Computed properties of HfNbSiGeO8 (I-4m2)

HfNbSiGeO8 was derived from HfZrSi2O8 (I-4m2; itself made from HfSiO4 by substitution) by replacing 50% of the Si by Ge in an ordered pattern, then replacing Zr by Nb.

Method
Structure relaxed by LDA in the program VASP. Also run on that structure: r2SCAN (VASP). Relaxed separately: the machine-learned potential MACE-MPA-0.

Computing times, on virtual CPUs of a shared server
Method | k-points | One run
LDA (VASP) | 8×8×8 | 4.8 min on 1 CPU
r2SCAN (VASP) | 8×8×8 | 5.3 min on 4 CPUs
MACE-MPA-0 | n/a | under 1 s on 1 CPU
One run is the wall time to compute the 12-atom cell from scratch, at fixed geometry with those k-points, plus any analysis of its bands, orbitals and charges, which differs between methods.

The density of states is a broadened average over interpolated bands, and can be 20% or more from the value at the Fermi level itself.

Structure
The crystal is tetragonal (I-4m2). Its primitive cell in POSCAR format:
HfNbSiGeO8
1.0
-3.2766 3.2766 3.0151
3.2766 -3.2766 3.0151
3.2766 3.2766 -3.0151
O Ge Si Nb Hf
8 1 1 1 1
Direct
0.1332 0.3145 0.8187
0.0493 0.7382 0.6889
0.0493 0.3604 0.3111
0.4957 0.3145 0.1813
0.6855 0.5043 0.8187
0.6396 0.9507 0.6889
0.2618 0.9507 0.3111
0.6855 0.8668 0.1813
0.25 0.75 0.5
0.5 0.5 0
0 0 0
0.75 0.25 0.5

Properties
Property | Method and value
Formation energy (eV/atom) | LDA gives −2.957, MACE-MPA-0 gives −2.744
Volume per atom (Å³) | LDA gives 10.79, MACE-MPA-0 gives 11.33
Bulk modulus (GPa) | MACE-MPA-0 gives 205
Density of states within 0.4 eV of E_F (states/eV per atom) | LDA gives 0.31, r2SCAN gives 0.25

It has no band gap in LDA, and the states at the Fermi level are mainly Nb d.

Stability
At 0 K, MACE-MPA-0 finds no imaginary vibration at the zone centre.